Relaxed structures: WMoO6

Biaxial strain was applied to a sheet of WMoO6 in its plane. Positive strain is tensile. Only the atoms relaxed in the strained cells.

A sheet of WMoO6, relaxed in r2SCAN (VASP):
8
Lattice="3.8215 0 0 0 3.7076 0 0 0 19.3199" pbc="T T F"
O 0.961 0 6.49
Mo 0.847 0 8.155
O 2.922 0 8.415
O 1.085 1.854 8.69
O 1.065 0 10.604
O 3.041 1.854 10.879
W 1.225 1.854 11.145
O 1.16 1.854 12.836

A sheet of WMoO6, -1% biaxial strain in its plane, relaxed in r2SCAN (VASP):
8
Lattice="3.7848 0 0 0 3.67 0 0 0 19.3199" pbc="T T F"
O 0.955 0 6.456
Mo 0.861 0 8.122
O 2.897 0 8.405
O 1.085 1.835 8.677
O 1.052 0 10.612
O 3.008 1.835 10.891
W 1.188 1.835 11.178
O 1.142 1.835 12.871

A sheet of WMoO6, -1% biaxial strain in its plane, relaxed in PBEsol (VASP):
8
Lattice="3.7686 0 0 0 3.6771 0 0 0 19.3199" pbc="T T F"
O 0.968 0 6.469
Mo 0.882 0 8.138
O 2.89 0 8.417
O 1.083 1.839 8.681
O 1.047 0 10.606
O 2.988 1.839 10.879
W 1.157 1.839 11.162
O 1.122 1.839 12.861

A sheet of WMoO6, +1% biaxial strain in its plane, relaxed in r2SCAN (VASP):
8
Lattice="3.8613 0 0 0 3.7442 0 0 0 19.3199" pbc="T T F"
O 0.967 0 6.523
Mo 0.83 0 8.186
O 2.948 0 8.423
O 1.081 1.872 8.703
O 1.083 0 10.594
O 3.076 1.872 10.866
W 1.269 1.872 11.113
O 1.181 1.872 12.804

A sheet of WMoO6, +1% biaxial strain in its plane, relaxed in PBEsol (VASP):
8
Lattice="3.8447 0 0 0 3.7514 0 0 0 19.3199" pbc="T T F"
O 0.977 0 6.536
Mo 0.847 0 8.203
O 2.937 0 8.435
O 1.077 1.876 8.705
O 1.079 0 10.589
O 3.061 1.876 10.855
W 1.24 1.876 11.095
O 1.164 1.876 12.793

A sheet of WMoO6, +2% biaxial strain in its plane, relaxed in r2SCAN (VASP):
8
Lattice="3.8995 0 0 0 3.7812 0 0 0 19.3199" pbc="T T F"
O 0.974 0 6.556
Mo 0.814 0 8.217
O 2.973 0 8.433
O 1.075 1.891 8.717
O 1.104 0 10.583
O 3.109 1.891 10.852
W 1.31 1.891 11.082
O 1.198 1.891 12.771
